Relaxed structures: Rh2Cu3

Biaxial strain was applied to Rh2Cu3 in the (0001) plane. Positive strain is tensile. Indices refer to the conventional cell of the ordered crystal (R-3m). On the cubic axes of the simpler crystal in which Cu and Rh aren't told apart, (0001) is of the type {111}. The atoms and the rest of the lattice relaxed, so that the only stress is the imposed one.

Rh2Cu3 (R-3m), relaxed in SG4 (VASP):
{"group": "R-3m", "cell": {"a": 2.619, "c": 31.401}, "sites": [["Cu", "3a", 0, 0, 0], ["Cu", "6c", 0, 0, 0.3972], ["Rh", "6c", 0, 0, 0.2014]]}

Rh2Cu3 (R-3m), relaxed in r2SCAN+SOC (our DFT code):
{"group": "R-3m", "cell": {"a": 2.631, "c": 31.46}, "sites": [["Cu", "3a", 0, 0, 0], ["Cu", "6c", 0, 0, 0.3969], ["Rh", "6c", 0, 0, 0.2016]]}

Rh2Cu3 (R-3m), relaxed in HSE03 (our DFT code):
{"group": "R-3m", "cell": {"a": 2.638, "c": 31.8}, "sites": [["Cu", "3a", 0, 0, 0], ["Cu", "6c", 0, 0, 0.3979], ["Rh", "6c", 0, 0, 0.2007]]}

Rh2Cu3 (R-3m), +0.5% biaxial strain in the (0001) plane, relaxed in r2SCAN (our DFT code):
{"group": "R-3m", "cell": {"a": 2.643, "c": 31.345}, "sites": [["Cu", "3a", 0, 0, 0], ["Cu", "6c", 0, 0, 0.3969], ["Rh", "6c", 0, 0, 0.2016]]}

Rh2Cu3 (R-3m), +0.5% biaxial strain in the (0001) plane, relaxed in PBEsol (our DFT code):
{"group": "R-3m", "cell": {"a": 2.631, "c": 31.216}, "sites": [["Cu", "3a", 0, 0, 0], ["Cu", "6c", 0, 0, 0.397], ["Rh", "6c", 0, 0, 0.2015]]}

Rh2Cu3 (R-3m), +0.5% biaxial strain in the (0001) plane, relaxed in SG4 (VASP):
{"group": "R-3m", "cell": {"a": 2.632, "c": 31.286}, "sites": [["Cu", "3a", 0, 0, 0], ["Cu", "6c", 0, 0, 0.3972], ["Rh", "6c", 0, 0, 0.2014]]}

Rh2Cu3 (R-3m), +0.5% biaxial strain in the (0001) plane, relaxed in r2SCAN+SOC (our DFT code):
{"group": "R-3m", "cell": {"a": 2.644, "c": 31.341}, "sites": [["Cu", "3a", 0, 0, 0], ["Cu", "6c", 0, 0, 0.3969], ["Rh", "6c", 0, 0, 0.2016]]}

Rh2Cu3 (R-3m), +0.5% biaxial strain in the (0001) plane, relaxed in HSE06 (our DFT code):
{"group": "R-3m", "cell": {"a": 2.65, "c": 31.643}, "sites": [["Cu", "3a", 0, 0, 0], ["Cu", "6c", 0, 0, 0.3979], ["Rh", "6c", 0, 0, 0.2006]]}

Rh2Cu3 (R-3m), +0.5% biaxial strain in the (0001) plane, relaxed in HSE03 (our DFT code):
{"group": "R-3m", "cell": {"a": 2.651, "c": 31.674}, "sites": [["Cu", "3a", 0, 0, 0], ["Cu", "6c", 0, 0, 0.3979], ["Rh", "6c", 0, 0, 0.2007]]}

Rh2Cu3 (R-3m), +1% biaxial strain in the (0001) plane, relaxed in r2SCAN (our DFT code):
{"group": "R-3m", "cell": {"a": 2.657, "c": 31.225}, "sites": [["Cu", "3a", 0, 0, 0], ["Cu", "6c", 0, 0, 0.3969], ["Rh", "6c", 0, 0, 0.2016]]}

Rh2Cu3 (R-3m), +1% biaxial strain in the (0001) plane, relaxed in PBEsol (our DFT code):
{"group": "R-3m", "cell": {"a": 2.644, "c": 31.097}, "sites": [["Cu", "3a", 0, 0, 0], ["Cu", "6c", 0, 0, 0.397], ["Rh", "6c", 0, 0, 0.2015]]}

Rh2Cu3 (R-3m), +1% biaxial strain in the (0001) plane, relaxed in SG4 (VASP):
{"group": "R-3m", "cell": {"a": 2.645, "c": 31.171}, "sites": [["Cu", "3a", 0, 0, 0], ["Cu", "6c", 0, 0, 0.3972], ["Rh", "6c", 0, 0, 0.2014]]}

Rh2Cu3 (R-3m), +1% biaxial strain in the (0001) plane, relaxed in r2SCAN+SOC (our DFT code):
{"group": "R-3m", "cell": {"a": 2.657, "c": 31.221}, "sites": [["Cu", "3a", 0, 0, 0], ["Cu", "6c", 0, 0, 0.3969], ["Rh", "6c", 0, 0, 0.2017]]}

Rh2Cu3 (R-3m), +1% biaxial strain in the (0001) plane, relaxed in HSE06 (our DFT code):
{"group": "R-3m", "cell": {"a": 2.663, "c": 31.521}, "sites": [["Cu", "3a", 0, 0, 0], ["Cu", "6c", 0, 0, 0.3979], ["Rh", "6c", 0, 0, 0.2006]]}

Rh2Cu3 (R-3m), +1% biaxial strain in the (0001) plane, relaxed in HSE03 (our DFT code):
{"group": "R-3m", "cell": {"a": 2.664, "c": 31.551}, "sites": [["Cu", "3a", 0, 0, 0], ["Cu", "6c", 0, 0, 0.3979], ["Rh", "6c", 0, 0, 0.2006]]}

Rh2Cu3 (R-3m), +1.5% biaxial strain in the (0001) plane, relaxed in r2SCAN (our DFT code):
{"group": "R-3m", "cell": {"a": 2.67, "c": 31.104}, "sites": [["Cu", "3a", 0, 0, 0], ["Cu", "6c", 0, 0, 0.3968], ["Rh", "6c", 0, 0, 0.2016]]}

Rh2Cu3 (R-3m), +1.5% biaxial strain in the (0001) plane, relaxed in PBEsol (our DFT code):
{"group": "R-3m", "cell": {"a": 2.657, "c": 30.979}, "sites": [["Cu", "3a", 0, 0, 0], ["Cu", "6c", 0, 0, 0.397], ["Rh", "6c", 0, 0, 0.2015]]}

Rh2Cu3 (R-3m), +1.5% biaxial strain in the (0001) plane, relaxed in SG4 (VASP):
{"group": "R-3m", "cell": {"a": 2.658, "c": 31.054}, "sites": [["Cu", "3a", 0, 0, 0], ["Cu", "6c", 0, 0, 0.3971], ["Rh", "6c", 0, 0, 0.2014]]}

Rh2Cu3 (R-3m), +1.5% biaxial strain in the (0001) plane, relaxed in r2SCAN+SOC (our DFT code):
{"group": "R-3m", "cell": {"a": 2.67, "c": 31.102}, "sites": [["Cu", "3a", 0, 0, 0], ["Cu", "6c", 0, 0, 0.3968], ["Rh", "6c", 0, 0, 0.2017]]}

Rh2Cu3 (R-3m), +1.5% biaxial strain in the (0001) plane, relaxed in HSE06 (our DFT code):
{"group": "R-3m", "cell": {"a": 2.676, "c": 31.401}, "sites": [["Cu", "3a", 0, 0, 0], ["Cu", "6c", 0, 0, 0.3979], ["Rh", "6c", 0, 0, 0.2006]]}

Rh2Cu3 (R-3m), +1.5% biaxial strain in the (0001) plane, relaxed in HSE03 (our DFT code):
{"group": "R-3m", "cell": {"a": 2.678, "c": 31.43}, "sites": [["Cu", "3a", 0, 0, 0], ["Cu", "6c", 0, 0, 0.3979], ["Rh", "6c", 0, 0, 0.2006]]}

Rh2Cu3 (R-3m), +1.5% biaxial strain in the (0001) plane, other dimensions held, relaxed in r2SCAN (our DFT code):
{"group": "R-3m", "cell": {"a": 2.67, "c": 31.465}, "sites": [["Cu", "3a", 0, 0, 0], ["Cu", "6c", 0, 0, 0.3971], ["Rh", "6c", 0, 0, 0.2015]]}

Rh2Cu3 (R-3m), +1.5% biaxial strain in the (0001) plane, other dimensions held, relaxed in PBEsol (our DFT code):
{"group": "R-3m", "cell": {"a": 2.657, "c": 31.333}, "sites": [["Cu", "3a", 0, 0, 0], ["Cu", "6c", 0, 0, 0.3972], ["Rh", "6c", 0, 0, 0.2014]]}

Rh2Cu3 (R-3m), +1.5% biaxial strain in the (0001) plane, other dimensions held, relaxed in SG4 (VASP):
{"group": "R-3m", "cell": {"a": 2.658, "c": 31.4}, "sites": [["Cu", "3a", 0, 0, 0], ["Cu", "6c", 0, 0, 0.3974], ["Rh", "6c", 0, 0, 0.2012]]}

Rh2Cu3 (R-3m), +1.5% biaxial strain in the (0001) plane, other dimensions held, relaxed in r2SCAN+SOC (our DFT code):
{"group": "R-3m", "cell": {"a": 2.67, "c": 31.46}, "sites": [["Cu", "3a", 0, 0, 0], ["Cu", "6c", 0, 0, 0.3971], ["Rh", "6c", 0, 0, 0.2015]]}

Rh2Cu3 (R-3m), +1.5% biaxial strain in the (0001) plane, other dimensions held, relaxed in HSE06 (our DFT code):
{"group": "R-3m", "cell": {"a": 2.676, "c": 31.766}, "sites": [["Cu", "3a", 0, 0, 0], ["Cu", "6c", 0, 0, 0.3982], ["Rh", "6c", 0, 0, 0.2003]]}

Rh2Cu3 (R-3m), +1.5% biaxial strain in the (0001) plane, other dimensions held, relaxed in HSE03 (our DFT code):
{"group": "R-3m", "cell": {"a": 2.678, "c": 31.796}, "sites": [["Cu", "3a", 0, 0, 0], ["Cu", "6c", 0, 0, 0.3982], ["Rh", "6c", 0, 0, 0.2004]]}
